Magnetic moments of CaMn3Co4O12 (Im-3)

The starting structure is that of CaCo4Cu3O12 (Im-3), with Cu replaced by Mn.

Method
VASP relaxed the atoms and the lattice in PBE+U, with PBE PAW potentials (O, Ca_pv, Mn_pv, Co), a 520 eV cutoff, Gaussian smearing of 0.05 eV, U = 3.9 eV on Mn d, U = 3.32 eV on Co d and 5×5×5 k-points along the computed cell's own vectors. r2SCAN was run once at that geometry, with no U, from the same starting spins. The spins are collinear and spin–orbit coupling is left out, so no moment has an orbital part. An atom's moment is the part within a sphere round it, so the atoms' moments needn't add up to the cell's. In a test, such moments on V to Ni lay typically 0.2 to 0.4 μB from measured ordered moments. In a test, a search of spin orders like the one below ended with antiparallel spins for three in four known antiferromagnets, and with parallel ones for seven in eight ferromagnets.

Computing times, on virtual CPUs of a shared server
Method | k-points | Work | Runs | Total CPU time
PBE+U (VASP) | 5×5×5 | 1 cell of 20 atoms, relaxed | 14 | 30 h
r2SCAN (VASP) | 5×5×5 | 1 cell of 20 atoms, fixed geometry | 1 | 88 min
A total includes any relaxation, mostly from another method's geometry, and further runs for band edges, spin states, other properties or references, whose cells and meshes can differ.

In a metal, r2SCAN tends to overstate moments. The PBE+U formation energy is against the pure elements, each relaxed by the same method but with no U on Mn or Co. It includes the fitted corrections of Wang et al. (2021) that the Materials Project uses: −0.687 eV for each O, −1.668 eV for each Mn and −1.638 eV for each Co. In a test on known compounds, such values lay typically 0.05 eV per atom from measured enthalpies, and over 0.18 in one case of ten. It doesn't show whether the crystal is stable against other compounds.

Results
Net spin moment of the 20-atom cell: PBE+U gives 19.00 μB, r2SCAN gives 18.98 μB
Formation energy: PBE+U gives −1.737 eV/atom
Volume: PBE+U gives 9.87 Å³ per atom

In PBE+U the state given has parallel spins, and no gap or one of under 0.1 eV. Its spins started with sizes of 5 μB on Mn and 4 μB on Co. The crystal was first relaxed from a start with parallel spins, and two other patterns of signs were then tried at that geometry. The first state is the one given. The nearest other had antiparallel spins that don't cancel, with a net moment of 5.00 μB for this cell, and lay 40 meV per atom of Co or Mn above it. An order that wasn't tried may lie lower. The same was done from low starting moments on Co, which ended 16 meV per atom higher, with no moment on Co. The relaxation kept the symmetry of the atoms and their starting spins. Any distortions of under 0.02 Å were then averaged out.

Structure
The crystal is cubic (Im-3). Its 20-atom cell in extended XYZ format, in Å:
20
Lattice="-3.6676 3.6676 3.6676 3.6676 -3.6676 3.6676 3.6676 3.6676 -3.6676" pbc="T T T"
O 2.331 -1.414 3.668
O 1.336 5.082 0
O 2.331 1.414 3.668
O 0 1.336 5.082
O -1.414 3.668 2.331
O 2.254 0 1.336
O 0 1.336 2.254
O 5.082 0 1.336
O 1.336 2.254 0
O 3.668 2.331 -1.414
O 1.414 3.668 2.331
O 3.668 2.331 1.414
Ca 0 0 0
Mn 0 3.668 0
Mn 3.668 0 0
Mn 0 0 3.668
Co 1.834 1.834 1.834
Co 1.834 -1.834 1.834
Co 1.834 1.834 -1.834
Co -1.834 1.834 1.834

Spin moments in μB, in the same order of atoms:
PBE+U: −0.07 −0.07 −0.07 −0.07 −0.07 −0.07 −0.07 −0.07 −0.07 −0.07 −0.07 −0.07 0.02 3.95 3.95 3.95 1.88 1.88 1.88 1.88
r2SCAN: 0.01 0.01 0.01 0.01 0.01 0.01 0.01 0.01 0.01 0.01 0.01 0.01 0.02 3.81 3.81 3.81 1.72 1.72 1.72 1.72